Crystal record: TaTi2N3 (P63mc)

TaTi2N3 was built from TaW2N3 (P63mc; itself made from WN by substitution) by replacing W by Ti.

Structure relaxed by r2SCAN in our DFT code. Also run on that structure: the hybrid HSE06 (our DFT code). Relaxed separately: PBEsol (our DFT code) and the machine-learned potential MACE-MPA-0.

Computing times, on virtual CPUs of a shared AMD EPYC server
Method | k-points | One run
r2SCAN (our DFT code) | 13×13×2 | 78 s on 1 CPU
r2SCAN (VASP) | 13×13×2 | not given
PBEsol (our DFT code) | 13×13×2 | 27 s on 1 CPU
MS1 (VASP) | 13×13×2 | not given
SCAN (VASP) | 13×13×2 | not given
HSE06 (our DFT code) | 12×12×2 | 2.9 min on 6 CPUs
MACE-MPA-0 | n/a | 1 s on 1 CPU
PBEsol+DMFT (w2dynamics) | 14×14×2 | not given
One run is the wall time to compute the 12-atom cell from scratch, at fixed geometry with those k-points, plus any analysis of its bands, orbitals and charges, which differs between methods. DMFT's k-points and times are for primitive cells, which can have fewer atoms, and one run covers its bands and all the iterations of its loop.

HSE06 tends to make a metal's bands too wide and its moments too large, so a GGA is often nearer to measurement. The density of states is a broadened average over interpolated bands, and can be 20% or more from the value at the Fermi level itself.

The crystal is hexagonal (P63mc). Its primitive cell in extended XYZ format, in Å:
12
Lattice="3.2197 0 0 -1.6098 2.7883 0 0 0 16.5564" pbc="T T T"
N 0 1.859 16.361
N 1.61 0.929 3.021
N 0 1.859 5.572
N 1.61 0.929 8.083
N 0 1.859 11.299
N 1.61 0.929 13.851
Ta 0 1.859 1.859
Ta 1.61 0.929 10.137
Ti 1.61 0.929 4.872
Ti 0 1.859 7.635
Ti 0 1.859 13.15
Ti 1.61 0.929 15.913

Formation energy (eV/atom): r2SCAN gives −1.323, PBEsol gives −1.248, MACE-MPA-0 gives −1.256
Volume per atom (Å³): r2SCAN gives 12.39, PBEsol gives 12.16, MACE-MPA-0 gives 12.06
Bulk modulus (GPa): PBEsol gives 227, MACE-MPA-0 gives 225
Density of states within 0.4 eV of E_F (states/eV per atom): r2SCAN gives 0.46, HSE06 gives 0.28, PBEsol gives 0.61
Shear modulus (GPa): PBEsol gives 43, MACE-MPA-0 gives 55
Debye temperature from elasticity (K): PBEsol gives 357, MACE-MPA-0 gives 403

It has no band gap in r2SCAN, and the states at the Fermi level are mainly Ti d and Ta d. It has none in HSE06 either. Dynamical mean-field theory (PBEsol+DMFT in w2dynamics; U = 4.6 eV and J = 0.57 eV on Ti d; a static U of 6 eV on N p) describes the paramagnet at 600 K. Such results depend on U and J, and some true Mott insulators stay metals. The paramagnet is a Fermi liquid. It has a mass enhancement of 1.1 and no large unscreened d moment.

At 0 K, PBEsol finds an imaginary vibration in a supercell of 600 atoms, which may only come from too few k-points.